Relaxed structures: CoCuSn2

Films of CoCuSn2 with (11-20) faces were cut to different thicknesses. Each has the bulk's composition, and bare surfaces. The in-plane lattice was held at the bulk's, and all atoms relaxed.

CoCuSn2 (P-6m2), relaxed in PBEsol:
{"group": "P-6m2", "cell": {"a": 4.002, "c": 9.967}, "sites": [["Co", "2g", 0, 0, 0.1216], ["Cu", "2g", 0, 0, 0.3729], ["Sn", "1c", "1/3", "2/3", 0], ["Sn", "1d", "1/3", "2/3", 0.5], ["Sn", "2i", "2/3", "1/3", 0.2357]]}

The (11-20) surface of CoCuSn2 (P-6m2), 4.0 Å film, relaxed in PBEsol:
16
Lattice="9.966 0 0 0 6.9321 0 0 0 15.0012" pbc="T T F"
Sn 2.768 5.372 6.013
Sn 7.198 5.372 6.013
Sn 4.983 0.733 6.29
Cu 3.702 2.973 6.701
Cu 6.264 2.973 6.701
Sn 0 2.355 7.086
Co 1.765 0.51 7.166
Co 8.201 0.51 7.166
Co 1.765 3.976 7.835
Co 8.201 3.976 7.835
Sn 0 5.821 7.915
Cu 3.702 6.439 8.3
Cu 6.264 6.439 8.3
Sn 4.983 4.199 8.711
Sn 2.768 1.906 8.988
Sn 7.198 1.906 8.988

The (11-20) surface of CoCuSn2 (P-6m2), 4.0 Å film, relaxed in r2SCAN:
16
Lattice="10.0258 0 0 0 6.9675 0 0 0 15.0012" pbc="T T F"
Sn 2.739 5.393 6.029
Sn 7.287 5.393 6.029
Sn 5.013 0.776 6.254
Cu 3.746 3.038 6.735
Cu 6.28 3.038 6.735
Sn 0 2.333 7.008
Co 1.716 0.466 7.183
Co 8.31 0.466 7.183
Co 1.716 3.95 7.818
Co 8.31 3.95 7.818
Sn 0 5.817 7.993
Cu 3.746 6.521 8.266
Cu 6.28 6.521 8.266
Sn 5.013 4.26 8.747
Sn 2.739 1.909 8.972
Sn 7.287 1.909 8.972

The (11-20) surface of CoCuSn2 (P-6m2), 6.0 Å film, spin-polarized, relaxed in PBEsol:
24
Lattice="9.966 0 0 0 6.9321 0 0 0 17.0024" pbc="T T F"
Sn 0 1.201 6.548
Sn 4.983 1.196 6.509
Co 1.17 3.477 6.536
Co 8.796 3.477 6.536
Cu 3.696 3.455 6.58
Cu 6.27 3.455 6.58
Sn 2.365 5.719 6.573
Sn 7.601 5.719 6.573
Cu 3.714 0.043 8.501
Cu 6.252 0.043 8.501
Sn 2.293 2.291 8.501
Sn 7.673 2.291 8.501
Sn 0 4.612 8.501
Sn 4.983 4.679 8.501
Co 1.192 6.913 8.501
Co 8.774 6.913 8.501
Cu 3.696 3.455 10.422
Cu 6.27 3.455 10.422
Sn 2.365 5.719 10.429
Sn 7.601 5.719 10.429
Sn 0 1.201 10.454
Sn 4.983 1.196 10.494
Co 1.17 3.477 10.467
Co 8.796 3.477 10.467

The (11-20) surface of CoCuSn2 (P-6m2), 8.0 Å film, spin-polarized, relaxed in PBEsol:
32
Lattice="9.966 0 0 0 6.9321 0 0 0 19.0035" pbc="T T F"
Sn 4.983 1.048 6.348
Cu 3.707 3.382 6.515
Cu 6.259 3.382 6.515
Sn 2.443 5.742 6.503
Sn 7.523 5.742 6.503
Sn 0 1.278 6.585
Co 1.175 3.539 6.588
Co 8.791 3.539 6.588
Sn 4.983 4.621 8.436
Co 1.212 6.916 8.431
Co 8.754 6.916 8.431
Cu 3.734 0.039 8.492
Cu 6.232 0.039 8.492
Sn 2.353 2.325 8.526
Sn 7.613 2.325 8.526
Sn 0 4.624 8.581
Sn 0 1.158 10.422
Cu 3.734 3.505 10.511
Cu 6.232 3.505 10.511
Sn 2.353 5.791 10.477
Sn 7.613 5.791 10.477
Sn 4.983 1.155 10.568
Co 1.212 3.45 10.573
Co 8.754 3.45 10.573
Co 1.175 0.072 12.416
Co 8.791 0.072 12.416
Sn 0 4.744 12.419
Sn 2.443 2.276 12.5
Sn 7.523 2.276 12.5
Cu 3.707 6.848 12.489
Cu 6.259 6.848 12.489
Sn 4.983 4.514 12.655

The (11-20) surface of CoCuSn2 (P-6m2), 8.0 Å film, spin-polarized, relaxed in r2SCAN (doubtful):
32
Lattice="10.0258 0 0 0 6.9675 0 0 0 19.0035" pbc="T T F"
Sn 5.013 0.988 6.289
Sn 0 1.269 6.398
Sn 2.624 5.882 6.363
Sn 7.402 5.882 6.363
Cu 3.755 3.39 6.548
Cu 6.271 3.39 6.548
Co 1.261 3.57 6.45
Co 8.765 3.57 6.45
Co 1.169 6.93 8.327
Co 8.857 6.93 8.327
Sn 5.013 4.668 8.439
Cu 3.746 0.031 8.513
Cu 6.28 0.031 8.513
Sn 2.346 2.311 8.553
Sn 7.68 2.311 8.553
Sn 0 4.589 8.581
Sn 0 1.105 10.423
Cu 3.746 3.514 10.491
Cu 6.28 3.514 10.491
Sn 2.346 5.795 10.451
Sn 7.68 5.795 10.451
Sn 5.013 1.185 10.565
Co 1.169 3.446 10.677
Co 8.857 3.446 10.677
Cu 3.755 6.874 12.455
Cu 6.271 6.874 12.455
Co 1.261 0.086 12.553
Co 8.765 0.086 12.553
Sn 2.624 2.398 12.641
Sn 7.402 2.398 12.641
Sn 0 4.753 12.605
Sn 5.013 4.472 12.714

The (11-20) surface of CoCuSn2 (P-6m2), 10.0 Å film, spin-polarized, relaxed in PBEsol:
40
Lattice="9.966 0 0 0 6.9321 0 0 0 21.0047" pbc="T T F"
Sn 4.983 1.158 6.413
Cu 3.691 3.434 6.509
Cu 6.275 3.434 6.509
Sn 2.36 5.72 6.523
Sn 7.606 5.72 6.523
Sn 0 1.213 6.555
Co 1.167 3.487 6.559
Co 8.799 3.487 6.559
Sn 4.983 4.621 8.442
Cu 3.723 0.022 8.457
Cu 6.243 0.022 8.457
Sn 2.357 2.313 8.505
Sn 7.609 2.313 8.505
Sn 0 4.624 8.532
Co 1.209 6.927 8.471
Co 8.757 6.927 8.471
Sn 0 1.133 10.502
Sn 4.983 1.137 10.502
Co 1.214 3.466 10.502
Cu 3.73 3.485 10.502
Cu 6.236 3.485 10.502
Co 8.752 3.466 10.502
Sn 2.357 5.811 10.502
Sn 7.609 5.811 10.502
Cu 3.723 0.022 12.548
Cu 6.243 0.022 12.548
Sn 2.357 2.313 12.5
Sn 7.609 2.313 12.5
Sn 0 4.624 12.472
Co 1.209 6.927 12.534
Co 8.757 6.927 12.534
Sn 4.983 4.621 12.562
Co 1.167 3.487 14.445
Co 8.799 3.487 14.445
Sn 0 1.213 14.45
Cu 3.691 3.434 14.496
Cu 6.275 3.434 14.496
Sn 2.36 5.72 14.482
Sn 7.606 5.72 14.482
Sn 4.983 1.158 14.591

The (11-20) surface of CoCuSn2 (P-6m2), 10.0 Å film, spin-polarized, relaxed in r2SCAN (doubtful):
40
Lattice="10.0258 0 0 0 6.9675 0 0 0 21.0047" pbc="T T F"
Sn 0 1.119 6.34
Sn 5.013 1.178 6.419
Co 1.237 3.416 6.413
Co 8.788 3.416 6.413
Sn 2.428 5.791 6.409
Sn 7.598 5.791 6.409
Cu 3.744 3.494 6.513
Cu 6.282 3.494 6.513
Co 1.162 0.004 8.381
Co 8.864 0.004 8.381
Sn 0 4.643 8.418
Cu 3.722 0.014 8.451
Cu 6.303 0.014 8.451
Sn 2.399 2.313 8.487
Sn 7.626 2.313 8.487
Sn 5.013 4.685 8.451
Sn 0 1.136 10.502
Sn 5.013 1.153 10.502
Co 1.167 3.513 10.502
Cu 3.722 3.52 10.502
Cu 6.304 3.52 10.502
Co 8.859 3.513 10.502
Sn 2.336 5.876 10.502
Sn 7.69 5.876 10.502
Sn 2.399 2.313 12.518
Sn 7.626 2.313 12.518
Co 1.162 0.004 12.624
Cu 3.722 0.014 12.554
Cu 6.303 0.014 12.554
Co 8.864 0.004 12.624
Sn 0 4.643 12.586
Sn 5.013 4.685 12.554
Cu 3.744 3.494 14.492
Cu 6.282 3.494 14.492
Sn 5.013 1.178 14.586
Co 1.237 3.416 14.592
Co 8.788 3.416 14.592
Sn 2.428 5.791 14.595
Sn 7.598 5.791 14.595
Sn 0 1.119 14.665
